Relaxed structures: Sn

Hydrostatic pressure was applied to Sn. The atoms and the lattice relaxed at each pressure.

Sn (I41/amd), relaxed in PBE+D3(BJ) (CP2K):
{"group": "I4_1/amd", "origin": 2, "cell": {"a": 5.885, "c": 3.205}, "sites": [["Sn", "4a", 0, 0.25, 0.875]]}

Sn (I41/amd), at 1.5 GPa, relaxed in PBEsol (VASP):
{"group": "I4_1/amd", "origin": 2, "cell": {"a": 5.779, "c": 3.139}, "sites": [["Sn", "4a", 0, 0.25, 0.875]]}

Sn (I41/amd), at 1.5 GPa, relaxed in r2SCAN (VASP):
{"group": "I4_1/amd", "origin": 2, "cell": {"a": 5.819, "c": 3.177}, "sites": [["Sn", "4a", 0, 0.25, 0.875]]}

Sn (I41/amd), at 1.5 GPa, relaxed in PBE+D3(BJ) (CP2K):
{"group": "I4_1/amd", "origin": 2, "cell": {"a": 5.833, "c": 3.175}, "sites": [["Sn", "4a", 0, 0.25, 0.875]]}

Sn (I41/amd), at 3 GPa, relaxed in PBE+D3(BJ) (CP2K):
{"group": "I4_1/amd", "origin": 2, "cell": {"a": 5.786, "c": 3.149}, "sites": [["Sn", "4a", 0, 0.25, 0.875]]}

Sn (I41/amd), at 4.5 GPa, relaxed in PBEsol (VASP):
{"group": "I4_1/amd", "origin": 2, "cell": {"a": 5.699, "c": 3.092}, "sites": [["Sn", "4a", 0, 0.25, 0.875]]}

Sn (I41/amd), at 4.5 GPa, relaxed in r2SCAN (VASP):
{"group": "I4_1/amd", "origin": 2, "cell": {"a": 5.74, "c": 3.124}, "sites": [["Sn", "4a", 0, 0.25, 0.875]]}

Sn (I41/amd), at 4.5 GPa, relaxed in PBE+D3(BJ) (CP2K):
{"group": "I4_1/amd", "origin": 2, "cell": {"a": 5.745, "c": 3.125}, "sites": [["Sn", "4a", 0, 0.25, 0.875]]}
